Relaxed structures: TaMoC2

The amount of W in TaMoC2 was varied, by putting it in place of one Ta atom in cells of 32 and 16 atoms. In each cell the atoms and the lattice relaxed.

TaMoC2 (Imm2), relaxed in r2SCAN (VASP):
{"group": "Imm2", "cell": {"a": 2.967, "b": 5.711, "c": 5.173}, "sites": [["C", "4d", 0, 0.2421, 0.6661], ["Mo", "2b", 0, 0.5, 0.0035], ["Ta", "2a", 0, 0, 0.9975]]}

W substituting for Ta in TaMoC2 (Imm2), 12.5% W, relaxed in r2SCAN (VASP):
{"group": "Fmm2", "cell": {"a": 11.41, "b": 11.841, "c": 10.312}, "sites": [["C", "8d", 0.1193, 0, 0.8357], ["C", "8d", 0.1212, 0, 0.3329], ["C", "16e", 0.1218, 0.2498, 0.3327], ["C", "16e", 0.1269, 0.1231, 0.0822], ["C", "16e", 0.1286, 0.125, 0.5831], ["Mo", "8b", 0.25, 0.25, 0.0017], ["Mo", "8c", 0, 0.1244, 0.7531], ["Mo", "8c", 0, 0.1246, 0.2502], ["Mo", "8d", 0.2497, 0, 0.0018], ["Ta", "4a", 0, 0, 0.4989], ["Ta", "8c", 0, 0.2486, 0.9984], ["Ta", "16e", 0.2499, 0.1253, 0.249], ["W", "4a", 0, 0, 0.9984]]}

W substituting for Ta in TaMoC2 (Imm2), 12.5% W, relaxed in PBEsol (VASP):
{"group": "Fmm2", "cell": {"a": 11.37, "b": 11.753, "c": 10.232}, "sites": [["C", "8d", 0.1194, 0, 0.8357], ["C", "8d", 0.1212, 0, 0.3329], ["C", "16e", 0.1217, 0.2499, 0.3327], ["C", "16e", 0.1269, 0.1231, 0.0821], ["C", "16e", 0.1286, 0.1251, 0.5831], ["Mo", "8b", 0.25, 0.25, 0.0014], ["Mo", "8c", 0, 0.1245, 0.7526], ["Mo", "8c", 0, 0.1246, 0.2502], ["Mo", "8d", 0.2498, 0, 0.0015], ["Ta", "4a", 0, 0, 0.4992], ["Ta", "8c", 0, 0.249, 0.9988], ["Ta", "16e", 0.2499, 0.1252, 0.2493], ["W", "4a", 0, 0, 0.9987]]}

W substituting for Ta in TaMoC2 (Imm2), 25% W, relaxed in r2SCAN (VASP):
{"group": "Fmm2", "cell": {"a": 5.905, "b": 11.405, "c": 10.276}, "sites": [["C", "8c", 0, 0.1195, 0.8348], ["C", "8c", 0, 0.1224, 0.3334], ["C", "16e", 0.2468, 0.1265, 0.0823], ["Mo", "8c", 0, 0.2499, 0.0017], ["Mo", "8d", 0.2496, 0, 0.2516], ["Ta", "4a", 0, 0, 0.4984], ["Ta", "8b", 0.25, 0.25, 0.2491], ["W", "4a", 0, 0, 0.998]]}

W substituting for Ta in TaMoC2 (Imm2), 25% W, relaxed in PBEsol (VASP):
{"group": "Fmm2", "cell": {"a": 5.863, "b": 11.362, "c": 10.198}, "sites": [["C", "8c", 0, 0.1196, 0.8348], ["C", "8c", 0, 0.1223, 0.3333], ["C", "16e", 0.2466, 0.1265, 0.0822], ["Mo", "8c", 0, 0.25, 0.0014], ["Mo", "8d", 0.2495, 0, 0.2514], ["Ta", "4a", 0, 0, 0.4989], ["Ta", "8b", 0.25, 0.25, 0.2494], ["W", "4a", 0, 0, 0.9984]]}
